Relaxed structures: Sn2GeSiO8

In Sn2GeSiO8, every Sn atom was replaced by Zr, Hf or Pb. Each began in the structure of Sn2GeSiO8, and the atoms and the lattice relaxed within its symmetry.

Sn2GeSiO8 (C2/m), relaxed in BEEF-vdW (VASP):
{"group": "C2/m", "cell": {"a": 9.175, "b": 6.082, "c": 4.609, "beta": 91.23}, "sites": [["Ge", "2a", 0, 0, 0], ["O", "4i", 0.1403, 0, 0.3001], ["O", "4i", 0.1443, 0.5, 0.2777], ["O", "8j", 0.0902, 0.2638, 0.8217], ["Si", "2b", 0, 0.5, 0], ["Sn", "4f", 0.25, 0.25, 0.5]]}

Zr2GeSiO8 (C2/m), unstable to distortion according to a learned potential, relaxed in BEEF-vdW (VASP):
{"group": "C2/m", "cell": {"a": 9.308, "b": 6.094, "c": 4.672, "beta": 91.43}, "sites": [["Ge", "2a", 0, 0, 0], ["O", "4i", 0.14, 0, 0.2948], ["O", "4i", 0.1426, 0.5, 0.2769], ["O", "8j", 0.0905, 0.2652, 0.8207], ["Si", "2b", 0, 0.5, 0], ["Zr", "4f", 0.25, 0.25, 0.5]]}

Zr2GeSiO8 (C2/m), unstable to distortion according to a learned potential, relaxed in r2SCAN+rVV10 (our DFT code):
{"group": "C2/m", "cell": {"a": 9.191, "b": 6.023, "c": 4.611, "beta": 91.42}, "sites": [["Ge", "2a", 0, 0, 0], ["O", "4i", 0.1392, 0, 0.2923], ["O", "4i", 0.1413, 0.5, 0.2757], ["O", "8j", 0.0904, 0.2636, 0.8212], ["Si", "2b", 0, 0.5, 0], ["Zr", "4f", 0.25, 0.25, 0.5]]}

Hf2GeSiO8 (C2/m), relaxed in r2SCAN (our DFT code) (doubtful: two programs disagree under PBEsol):
{"group": "C2/m", "cell": {"a": 9.167, "b": 6.001, "c": 4.598, "beta": 91.34}, "sites": [["Ge", "2a", 0, 0, 0], ["Hf", "4f", 0.25, 0.25, 0.5], ["O", "4i", 0.14, 0, 0.2936], ["O", "4i", 0.1422, 0.5, 0.2769], ["O", "8j", 0.0907, 0.2634, 0.8202], ["Si", "2b", 0, 0.5, 0]]}

Hf2GeSiO8 (C2/m), relaxed in PBEsol (our DFT code) (doubtful: two programs disagree under PBEsol):
{"group": "C2/m", "cell": {"a": 9.178, "b": 5.995, "c": 4.605, "beta": 91.19}, "sites": [["Ge", "2a", 0, 0, 0], ["Hf", "4f", 0.25, 0.25, 0.5], ["O", "4i", 0.1403, 0, 0.2951], ["O", "4i", 0.1428, 0.5, 0.2779], ["O", "8j", 0.091, 0.2641, 0.8199], ["Si", "2b", 0, 0.5, 0]]}

Hf2GeSiO8 (C2/m), relaxed in BEEF-vdW (VASP):
{"group": "C2/m", "cell": {"a": 9.243, "b": 6.063, "c": 4.639, "beta": 91.34}, "sites": [["Ge", "2a", 0, 0, 0], ["Hf", "4f", 0.25, 0.25, 0.5], ["O", "4i", 0.1409, 0, 0.2966], ["O", "4i", 0.1435, 0.5, 0.2784], ["O", "8j", 0.0911, 0.2649, 0.8193], ["Si", "2b", 0, 0.5, 0]]}

Hf2GeSiO8 (C2/m), relaxed in r2SCAN+rVV10 (our DFT code):
{"group": "C2/m", "cell": {"a": 9.144, "b": 5.993, "c": 4.588, "beta": 91.31}, "sites": [["Ge", "2a", 0, 0, 0], ["Hf", "4f", 0.25, 0.25, 0.5], ["O", "4i", 0.1398, 0, 0.2937], ["O", "4i", 0.142, 0.5, 0.2768], ["O", "8j", 0.0909, 0.2634, 0.8202], ["Si", "2b", 0, 0.5, 0]]}

Pb2GeSiO8 (C2/m), relaxed in r2SCAN (our DFT code):
{"group": "C2/m", "cell": {"a": 9.282, "b": 6.153, "c": 4.681, "beta": 91.28}, "sites": [["Ge", "2a", 0, 0, 0], ["O", "4i", 0.1328, 0, 0.2934], ["O", "4i", 0.1376, 0.5, 0.271], ["O", "8j", 0.0888, 0.2631, 0.8306], ["Pb", "4f", 0.25, 0.25, 0.5], ["Si", "2b", 0, 0.5, 0]]}

Pb2GeSiO8 (C2/m), relaxed in PBEsol (our DFT code):
{"group": "C2/m", "cell": {"a": 9.291, "b": 6.173, "c": 4.703, "beta": 91.22}, "sites": [["Ge", "2a", 0, 0, 0], ["O", "4i", 0.1304, 0, 0.2984], ["O", "4i", 0.1366, 0.5, 0.2735], ["O", "8j", 0.0899, 0.2638, 0.8337], ["Pb", "4f", 0.25, 0.25, 0.5], ["Si", "2b", 0, 0.5, 0]]}

Pb2GeSiO8 (C2/m), relaxed in BEEF-vdW (VASP):
{"group": "C2/m", "cell": {"a": 9.421, "b": 6.264, "c": 4.769, "beta": 91.4}, "sites": [["Ge", "2a", 0, 0, 0], ["O", "4i", 0.1305, 0, 0.2973], ["O", "4i", 0.1366, 0.5, 0.2717], ["O", "8j", 0.0893, 0.2649, 0.8339], ["Pb", "4f", 0.25, 0.25, 0.5], ["Si", "2b", 0, 0.5, 0]]}

Pb2GeSiO8 (C2/m), relaxed in r2SCAN+rVV10 (our DFT code):
{"group": "C2/m", "cell": {"a": 9.242, "b": 6.146, "c": 4.67, "beta": 91.23}, "sites": [["Ge", "2a", 0, 0, 0], ["O", "4i", 0.1317, 0, 0.2954], ["O", "4i", 0.1365, 0.5, 0.2727], ["O", "8j", 0.0898, 0.263, 0.8319], ["Pb", "4f", 0.25, 0.25, 0.5], ["Si", "2b", 0, 0.5, 0]]}

Pb2GeSiO8 (C2/m), held on the lattice of Sn2GeSiO8, relaxed in r2SCAN (our DFT code):
{"group": "C2/m", "cell": {"a": 9.046, "b": 5.99, "c": 4.541, "beta": 91.18}, "sites": [["Ge", "2a", 0, 0, 0], ["O", "4i", 0.1195, 0, 0.3188], ["O", "4i", 0.1225, 0.5, 0.2975], ["O", "8j", 0.0997, 0.2622, 0.8501], ["Pb", "4f", 0.25, 0.25, 0.5], ["Si", "2b", 0, 0.5, 0]]}

Pb2GeSiO8 (C2/m), held on the lattice of Sn2GeSiO8, relaxed in PBEsol (our DFT code):
{"group": "C2/m", "cell": {"a": 9.065, "b": 6.011, "c": 4.554, "beta": 91.11}, "sites": [["Ge", "2a", 0, 0, 0], ["O", "4i", 0.1172, 0, 0.3238], ["O", "4i", 0.1204, 0.5, 0.3021], ["O", "8j", 0.1011, 0.2627, 0.8541], ["Pb", "4f", 0.25, 0.25, 0.5], ["Si", "2b", 0, 0.5, 0]]}

Pb2GeSiO8 (C2/m), held on the lattice of Sn2GeSiO8, relaxed in BEEF-vdW (VASP):
{"group": "C2/m", "cell": {"a": 9.175, "b": 6.082, "c": 4.609, "beta": 91.23}, "sites": [["Ge", "2a", 0, 0, 0], ["O", "4i", 0.1186, 0, 0.3205], ["O", "4i", 0.1218, 0.5, 0.2977], ["O", "8j", 0.0997, 0.2633, 0.8519], ["Pb", "4f", 0.25, 0.25, 0.5], ["Si", "2b", 0, 0.5, 0]]}

Pb2GeSiO8 (C2/m), held on the lattice of Sn2GeSiO8, relaxed in r2SCAN+rVV10 (our DFT code):
{"group": "C2/m", "cell": {"a": 9.02, "b": 5.985, "c": 4.529, "beta": 91.16}, "sites": [["Ge", "2a", 0, 0, 0], ["O", "4i", 0.1182, 0, 0.3213], ["O", "4i", 0.121, 0.5, 0.3004], ["O", "8j", 0.1009, 0.2621, 0.8524], ["Pb", "4f", 0.25, 0.25, 0.5], ["Si", "2b", 0, 0.5, 0]]}
